Relaxed structures: GeSiO4

In GeSiO4, every Si atom was replaced by Ti or Sn. Each began in the structure of GeSiO4, and the atoms and the lattice relaxed within its symmetry.

GeSiO4 (Cc), relaxed in r2SCAN:
{"group": "Cc", "cell": {"a": 5.067, "b": 8.712, "c": 8.401, "beta": 91.95}, "sites": [["Ge", "4a", 0.0766, 0.3783, 0.3372], ["O", "4a", 0.147, 0.3231, 0.531], ["O", "4a", 0.1488, 0.4278, 0.8264], ["O", "4a", 0.247, 0.1396, 0.7774], ["O", "4a", 0.2646, 0.2647, 0.2145], ["Si", "4a", 0.0731, 0.2839, 0.7111]]}

GeSiO4 (Cc), relaxed in PBEsol:
{"group": "Cc", "cell": {"a": 5.065, "b": 8.776, "c": 8.446, "beta": 91.61}, "sites": [["Ge", "4a", 0.424, 0.126, 0.163], ["O", "4a", 0.238, 0.2409, 0.2867], ["O", "4a", 0.2567, 0.3559, 0.7184], ["O", "4a", 0.3467, 0.1783, 0.9693], ["O", "4a", 0.3504, 0.0672, 0.6761], ["Si", "4a", 0.427, 0.212, 0.7888]]}

GeSiO4 (Cc), relaxed in r2SCAN+D3(BJ):
{"group": "Cc", "cell": {"a": 5.039, "b": 8.603, "c": 8.324, "beta": 92.35}, "sites": [["Ge", "4a", 0.0768, 0.3843, 0.3375], ["O", "4a", 0.1482, 0.3228, 0.5313], ["O", "4a", 0.1525, 0.4195, 0.832], ["O", "4a", 0.2451, 0.129, 0.7747], ["O", "4a", 0.262, 0.2704, 0.2112], ["Si", "4a", 0.0726, 0.2776, 0.711]]}

GeTiO4 (Cc), relaxed in r2SCAN:
{"group": "Cc", "cell": {"a": 5.632, "b": 9.471, "c": 9.126, "beta": 92.28}, "sites": [["Ge", "4a", 0.0772, 0.3778, 0.3372], ["O", "4a", 0.0969, 0.332, 0.5213], ["O", "4a", 0.1348, 0.4427, 0.8211], ["O", "4a", 0.2809, 0.2794, 0.2424], ["O", "4a", 0.2926, 0.1551, 0.7643], ["Ti", "4a", 0.0748, 0.2872, 0.7114]]}

GeTiO4 (Cc), relaxed in PBEsol:
{"group": "Cc", "cell": {"a": 5.651, "b": 9.677, "c": 9.265, "beta": 91.3}, "sites": [["Ge", "4a", 0.0769, 0.3629, 0.3371], ["O", "4a", 0.1019, 0.3308, 0.5217], ["O", "4a", 0.1268, 0.4616, 0.807], ["O", "4a", 0.2836, 0.2629, 0.247], ["O", "4a", 0.2928, 0.1782, 0.773], ["Ti", "4a", 0.0753, 0.3021, 0.7118]]}

GeTiO4 (Cc), relaxed in r2SCAN+D3(BJ):
{"group": "Cc", "cell": {"a": 5.638, "b": 9.1, "c": 8.775, "beta": 93.88}, "sites": [["Ge", "4a", 0.0776, 0.4035, 0.3377], ["O", "4a", 0.0934, 0.3343, 0.522], ["O", "4a", 0.1392, 0.409, 0.844], ["O", "4a", 0.2803, 0.3114, 0.2323], ["O", "4a", 0.293, 0.119, 0.7513], ["Ti", "4a", 0.0736, 0.2609, 0.7104]]}

GeSnO4 (Cc), relaxed in r2SCAN:
{"group": "Cc", "cell": {"a": 5.371, "b": 9.4, "c": 8.902, "beta": 91.68}, "sites": [["Ge", "4a", 0.425, 0.1172, 0.1615], ["O", "4a", 0.2446, 0.3792, 0.7023], ["O", "4a", 0.2792, 0.2194, 0.2985], ["O", "4a", 0.3255, 0.1898, 0.9908], ["O", "4a", 0.3354, 0.0608, 0.6613], ["Sn", "4a", 0.4332, 0.2204, 0.7879]]}

GeSnO4 (Cc), relaxed in PBEsol:
{"group": "Cc", "cell": {"a": 5.363, "b": 9.424, "c": 8.914, "beta": 91.32}, "sites": [["Ge", "4a", 0.426, 0.1208, 0.1617], ["O", "4a", 0.2483, 0.3768, 0.6999], ["O", "4a", 0.2822, 0.224, 0.3005], ["O", "4a", 0.3192, 0.193, 0.9915], ["O", "4a", 0.3337, 0.0577, 0.6611], ["Sn", "4a", 0.4334, 0.2172, 0.7877]]}

GeSnO4 (Cc), relaxed in r2SCAN+D3(BJ):
{"group": "Cc", "cell": {"a": 5.329, "b": 9.273, "c": 8.796, "beta": 92.02}, "sites": [["Ge", "4a", 0.4249, 0.1106, 0.1609], ["O", "4a", 0.2471, 0.3905, 0.7034], ["O", "4a", 0.2833, 0.2124, 0.3026], ["O", "4a", 0.323, 0.19, 0.9912], ["O", "4a", 0.33, 0.069, 0.6561], ["Sn", "4a", 0.4346, 0.2273, 0.7881]]}

GeTiO4 (Cc), held on the lattice of GeSiO4, relaxed in r2SCAN:
{"group": "Cc", "cell": {"a": 5.067, "b": 8.712, "c": 8.401, "beta": 91.95}, "sites": [["Ge", "4a", 0.0777, 0.4214, 0.3414], ["O", "4a", 0.1524, 0.3319, 0.5204], ["O", "4a", 0.1719, 0.3878, 0.8541], ["O", "4a", 0.2324, 0.3082, 0.2012], ["O", "4a", 0.2483, 0.0744, 0.7744], ["Ti", "4a", 0.0743, 0.2453, 0.7062]]}

GeTiO4 (Cc), held on the lattice of GeSiO4, relaxed in PBEsol:
{"group": "Cc", "cell": {"a": 5.065, "b": 8.776, "c": 8.446, "beta": 91.61}, "sites": [["Ge", "4a", 0.4223, 0.0833, 0.1593], ["O", "4a", 0.2541, 0.4196, 0.7232], ["O", "4a", 0.2676, 0.1972, 0.2994], ["O", "4a", 0.3298, 0.1073, 0.6478], ["O", "4a", 0.3438, 0.1706, 0.9798], ["Ti", "4a", 0.4253, 0.2504, 0.7929]]}

GeTiO4 (Cc), held on the lattice of GeSiO4, relaxed in r2SCAN+D3(BJ):
{"group": "Cc", "cell": {"a": 5.04, "b": 8.6, "c": 8.324, "beta": 92.37}, "sites": [["Ge", "4a", 0.0778, 0.4277, 0.3421], ["O", "4a", 0.1524, 0.3341, 0.5214], ["O", "4a", 0.1763, 0.3798, 0.8576], ["O", "4a", 0.2297, 0.313, 0.2], ["O", "4a", 0.2472, 0.0646, 0.7719], ["Ti", "4a", 0.0738, 0.2393, 0.7048]]}
